Relaxed structures: ScZn

In ScZn, one Zn atom in 16 was replaced by Al or Ga. All runs used one cell of 32 atoms, in which the atoms and the lattice relaxed.

ScZn (Pm-3m), relaxed in r2SCAN:
{"group": "Pm-3m", "cell": {"a": 3.331}, "sites": [["Sc", "1a", 0, 0, 0], ["Zn", "1b", 0.5, 0.5, 0.5]]}

ScZn (Pm-3m), relaxed in r2SCAN+D3(BJ)-ATM:
{"group": "Pm-3m", "cell": {"a": 3.315}, "sites": [["Sc", "1a", 0, 0, 0], ["Zn", "1b", 0.5, 0.5, 0.5]]}

ScZn (Pm-3m), relaxed in HSE06:
{"group": "Pm-3m", "cell": {"a": 3.355}, "sites": [["Sc", "1a", 0, 0, 0], ["Zn", "1b", 0.5, 0.5, 0.5]]}

ScZn (Pm-3m), relaxed in HISS:
{"group": "Pm-3m", "cell": {"a": 3.348}, "sites": [["Sc", "1a", 0, 0, 0], ["Zn", "1b", 0.5, 0.5, 0.5]]}

Al substituting for Zn in ScZn (Pm-3m), 1 in 16, relaxed in r2SCAN:
{"group": "Fm-3m", "cell": {"a": 13.339}, "sites": [["Al", "4b", 0, 0, 0.5], ["Sc", "32f", 0.1244, 0.1244, 0.1244], ["Sc", "32f", 0.1266, 0.1266, 0.3734], ["Zn", "4a", 0, 0, 0], ["Zn", "8c", 0.25, 0.25, 0.25], ["Zn", "24d", 0, 0.25, 0.25], ["Zn", "24e", 0, 0, 0.2524]]}

Al substituting for Zn in ScZn (Pm-3m), 1 in 16, relaxed in PBEsol:
{"group": "Fm-3m", "cell": {"a": 13.222}, "sites": [["Al", "4b", 0, 0, 0.5], ["Sc", "32f", 0.1245, 0.1245, 0.1245], ["Sc", "32f", 0.1266, 0.1266, 0.3734], ["Zn", "4a", 0, 0, 0], ["Zn", "8c", 0.25, 0.25, 0.25], ["Zn", "24d", 0, 0.25, 0.25], ["Zn", "24e", 0, 0, 0.2523]]}

Al substituting for Zn in ScZn (Pm-3m), 1 in 16, relaxed in r2SCAN+D3(BJ)-ATM:
{"group": "Fm-3m", "cell": {"a": 13.274}, "sites": [["Al", "4b", 0, 0, 0.5], ["Sc", "32f", 0.1244, 0.1244, 0.1244], ["Sc", "32f", 0.1267, 0.1267, 0.3733], ["Zn", "4a", 0, 0, 0], ["Zn", "8c", 0.25, 0.25, 0.25], ["Zn", "24d", 0, 0.25, 0.25], ["Zn", "24e", 0, 0, 0.2524]]}

Al substituting for Zn in ScZn (Pm-3m), 1 in 16, relaxed in HSE06:
{"group": "Fm-3m", "cell": {"a": 13.428}, "sites": [["Al", "4b", 0, 0, 0.5], ["Sc", "32f", 0.1246, 0.1246, 0.1246], ["Sc", "32f", 0.1262, 0.1262, 0.3738], ["Zn", "4a", 0, 0, 0], ["Zn", "8c", 0.25, 0.25, 0.25], ["Zn", "24d", 0, 0.25, 0.25], ["Zn", "24e", 0, 0, 0.2515]]}

Al substituting for Zn in ScZn (Pm-3m), 1 in 16, relaxed in HISS:
{"group": "Fm-3m", "cell": {"a": 13.4}, "sites": [["Al", "4b", 0, 0, 0.5], ["Sc", "32f", 0.1246, 0.1246, 0.1246], ["Sc", "32f", 0.1263, 0.1263, 0.3737], ["Zn", "4a", 0, 0, 0], ["Zn", "8c", 0.25, 0.25, 0.25], ["Zn", "24d", 0, 0.25, 0.25], ["Zn", "24e", 0, 0, 0.2517]]}

Ga substituting for Zn in ScZn (Pm-3m), 1 in 16, relaxed in r2SCAN:
{"group": "Fm-3m", "cell": {"a": 13.326}, "sites": [["Ga", "4b", 0, 0, 0.5], ["Sc", "32f", 0.1252, 0.1252, 0.1252], ["Sc", "32f", 0.1253, 0.1253, 0.3747], ["Zn", "4a", 0, 0, 0], ["Zn", "8c", 0.25, 0.25, 0.25], ["Zn", "24d", 0, 0.25, 0.25], ["Zn", "24e", 0, 0, 0.2481]]}

Ga substituting for Zn in ScZn (Pm-3m), 1 in 16, relaxed in PBEsol:
{"group": "Fm-3m", "cell": {"a": 13.209}, "sites": [["Ga", "4b", 0, 0, 0.5], ["Sc", "32f", 0.1251, 0.1251, 0.1251], ["Sc", "32f", 0.1253, 0.1253, 0.3747], ["Zn", "4a", 0, 0, 0], ["Zn", "8c", 0.25, 0.25, 0.25], ["Zn", "24d", 0, 0.25, 0.25], ["Zn", "24e", 0, 0, 0.2485]]}

Ga substituting for Zn in ScZn (Pm-3m), 1 in 16, relaxed in r2SCAN+D3(BJ)-ATM:
{"group": "Fm-3m", "cell": {"a": 13.261}, "sites": [["Ga", "4b", 0, 0, 0.5], ["Sc", "32f", 0.1252, 0.1252, 0.1252], ["Sc", "32f", 0.1254, 0.1254, 0.3746], ["Zn", "4a", 0, 0, 0], ["Zn", "8c", 0.25, 0.25, 0.25], ["Zn", "24d", 0, 0.25, 0.25], ["Zn", "24e", 0, 0, 0.2482]]}

Ga substituting for Zn in ScZn (Pm-3m), 1 in 16, relaxed in HSE06:
{"group": "Fm-3m", "cell": {"a": 13.417}, "sites": [["Ga", "4b", 0, 0, 0.5], ["Sc", "32f", 0.1252, 0.1252, 0.3748], ["Sc", "32f", 0.1252, 0.1252, 0.1252], ["Zn", "4a", 0, 0, 0], ["Zn", "8c", 0.25, 0.25, 0.25], ["Zn", "24d", 0, 0.25, 0.25], ["Zn", "24e", 0, 0, 0.2479]]}

Ga substituting for Zn in ScZn (Pm-3m), 1 in 16, relaxed in HISS:
{"group": "Fm-3m", "cell": {"a": 13.388}, "sites": [["Ga", "4b", 0, 0, 0.5], ["Sc", "32f", 0.1252, 0.1252, 0.3748], ["Sc", "32f", 0.1252, 0.1252, 0.1252], ["Zn", "4a", 0, 0, 0], ["Zn", "8c", 0.25, 0.25, 0.25], ["Zn", "24d", 0, 0.25, 0.25], ["Zn", "24e", 0, 0, 0.2478]]}
